Relaxed structures: PbS2O5

Biaxial strain was applied to PbS2O5 in the (001) plane. Positive strain is tensile. The atoms and the rest of the lattice relaxed, so that the only stress is the imposed one.

PbS2O5 (P21/c), relaxed in PBEsol (VASP):
{"group": "P2_1/c", "cell": {"a": 4.476, "b": 9.257, "c": 11.978, "beta": 108.86}, "sites": [["O", "4e", 0.0428, 0.743, 0.1576], ["O", "4e", 0.0994, 0.6666, 0.4662], ["O", "4e", 0.3355, 0.6012, 0.0564], ["O", "4e", 0.356, 0.059, 0.1828], ["O", "4e", 0.3676, 0.1841, 0.6356], ["Pb", "4e", 0.1435, 0.5366, 0.8364], ["S", "4e", 0.2919, 0.746, 0.5983], ["S", "4e", 0.307, 0.1649, 0.0843]]}

PbS2O5 (P21/c), +1% biaxial strain in the (001) plane, relaxed in PBEsol (VASP):
{"group": "P2_1/c", "cell": {"a": 4.519, "b": 9.354, "c": 11.944, "beta": 108.77}, "sites": [["O", "4e", 0.0463, 0.7391, 0.1583], ["O", "4e", 0.1016, 0.6714, 0.4663], ["O", "4e", 0.3399, 0.6001, 0.057], ["O", "4e", 0.3485, 0.0611, 0.1808], ["O", "4e", 0.3655, 0.1836, 0.6368], ["Pb", "4e", 0.151, 0.5372, 0.8366], ["S", "4e", 0.2925, 0.7487, 0.5987], ["S", "4e", 0.3023, 0.1679, 0.0837]]}

PbS2O5 (P21/c), +2% biaxial strain in the (001) plane, relaxed in PBEsol (VASP):
{"group": "P2_1/c", "cell": {"a": 4.564, "b": 9.446, "c": 11.981, "beta": 109.03}, "sites": [["O", "4e", 0.0459, 0.732, 0.1554], ["O", "4e", 0.1028, 0.6767, 0.4656], ["O", "4e", 0.3424, 0.0636, 0.1802], ["O", "4e", 0.3471, 0.5989, 0.0559], ["O", "4e", 0.3659, 0.1828, 0.6395], ["Pb", "4e", 0.1579, 0.5357, 0.8368], ["S", "4e", 0.2912, 0.7477, 0.0975], ["S", "4e", 0.2997, 0.1713, 0.0849]]}

PbS2O5 (P21/c), +3% biaxial strain in the (001) plane, relaxed in PBEsol (VASP):
{"group": "P2_1/c", "cell": {"a": 4.609, "b": 9.539, "c": 12.033, "beta": 109.25}, "sites": [["O", "4e", 0.0432, 0.725, 0.1518], ["O", "4e", 0.1021, 0.6819, 0.4646], ["O", "4e", 0.3385, 0.0673, 0.1806], ["O", "4e", 0.3524, 0.5978, 0.0545], ["O", "4e", 0.3673, 0.1811, 0.6425], ["Pb", "4e", 0.1635, 0.5329, 0.8373], ["S", "4e", 0.2878, 0.7443, 0.0957], ["S", "4e", 0.2996, 0.1753, 0.087]]}

PbS2O5 (P21/c), +3% biaxial strain in the (001) plane, other dimensions held, relaxed in PBEsol (VASP):
{"group": "P2_1/c", "cell": {"a": 4.609, "b": 9.539, "c": 12.023, "beta": 109.35}, "sites": [["O", "4e", 0.0453, 0.7245, 0.1531], ["O", "4e", 0.1048, 0.682, 0.4659], ["O", "4e", 0.3343, 0.0662, 0.1796], ["O", "4e", 0.3524, 0.597, 0.0552], ["O", "4e", 0.3669, 0.1825, 0.6412], ["Pb", "4e", 0.163, 0.5348, 0.8373], ["S", "4e", 0.29, 0.7435, 0.097], ["S", "4e", 0.2969, 0.1739, 0.0858]]}
